Computed properties of Co4ZnPb (P-6m2)

This crystal was modelled from Ni4ZnPb (P-6m2; itself made from Ni2In by substitution) by replacing Ni by Co.

How was it computed?
Structure relaxed by PBE in our DFT code. Also run on that structure: r2SCAN (VASP). Relaxed separately: the machine-learned potential PET-OMat-S.

Computing times, on virtual CPUs of a shared Intel Xeon (Granite Rapids) server
Method | k-points | One run
PBE (our DFT code) | 10×10×7 | 2.7 min on 2 CPUs
r2SCAN (VASP) | 10×10×7 | not given
PET-OMat-S | n/a | under 1 s on 1 CPU
One run is the wall time to compute the 6-atom cell from scratch, at fixed geometry with those k-points, plus any analysis of its bands, orbitals and charges, which differs between methods.

A machine-learned potential finds that this structure, once disturbed, distorts and gains at least 119 meV per atom. The spins were started parallel, and another order may lie lower.

Where are the atoms?
data_Co4ZnPb
_symmetry_space_group_name_H-M 'P-6m2'
_symmetry_Int_Tables_number 187
_cell_length_a 4.293
_cell_length_b 4.293
_cell_length_c 5.173
_cell_angle_alpha 90
_cell_angle_beta 90
_cell_angle_gamma 120
loop_
_atom_site_label
_atom_site_fract_x
_atom_site_fract_y
_atom_site_fract_z
Co1 0 0 0.219
Co2 0.6667 0.3333 0.5
Co3 0.3333 0.6667 0
Zn1 0.6667 0.3333 0
Pb1 0.3333 0.6667 0.5

What does the calculation predict?
Property | Method and value
Formation energy (eV/atom) | PBE gives 0.419, PET-OMat-S gives 0.390
Spin moment per atom (μB) | PBE gives 0.88, r2SCAN gives 1.08
Volume per atom (Å³) | PBE gives 13.76, PET-OMat-S gives 13.59
Bulk modulus (GPa) | PET-OMat-S gives 127

It has no band gap in PBE, and the states at the Fermi level are mainly Co d.

What is known of its stability?
At 0 K, PET-OMat-S finds it unstable, with imaginary vibration at the zone centre (down to 91i cm⁻¹). In PBE it is unstable against its elements.